Relaxed structures: Mn2PtPd

In Mn2PtPd, every Pt atom was replaced by Ni, Ir or Au. Each began in the structure of Mn2PtPd, and the atoms and the lattice relaxed within its symmetry.

Mn2PtPd (Pmmm), spin-polarized, relaxed in PBE:
{"group": "Pmmm", "cell": {"a": 2.824, "b": 3.68, "c": 5.659}, "sites": [["Mn", "2q", 0, 0, 0.2523], ["Pd", "1f", 0.5, 0.5, 0], ["Pt", "1h", 0.5, 0.5, 0.5]]}

Mn2NiPd (P4/mmm), spin-polarized, relaxed in PBE:
{"group": "P4/mmm", "cell": {"a": 2.728, "c": 7.157}, "sites": [["Mn", "2g", 0, 0, 0.2667], ["Ni", "1d", 0.5, 0.5, 0.5], ["Pd", "1c", 0.5, 0.5, 0]]}

Mn2IrPd (P4/mmm), spin-polarized, relaxed in PBE:
{"group": "P4/mmm", "cell": {"a": 2.779, "c": 7.305}, "sites": [["Ir", "1d", 0.5, 0.5, 0.5], ["Mn", "2g", 0, 0, 0.2575], ["Pd", "1c", 0.5, 0.5, 0]]}

Mn2NiPd (Pmmm), held on the lattice of Mn2PtPd, spin-polarized, relaxed in PBE:
{"group": "Pmmm", "cell": {"a": 2.824, "b": 3.68, "c": 5.659}, "sites": [["Mn", "2q", 0, 0, 0.2679], ["Ni", "1h", 0.5, 0.5, 0.5], ["Pd", "1f", 0.5, 0.5, 0]]}
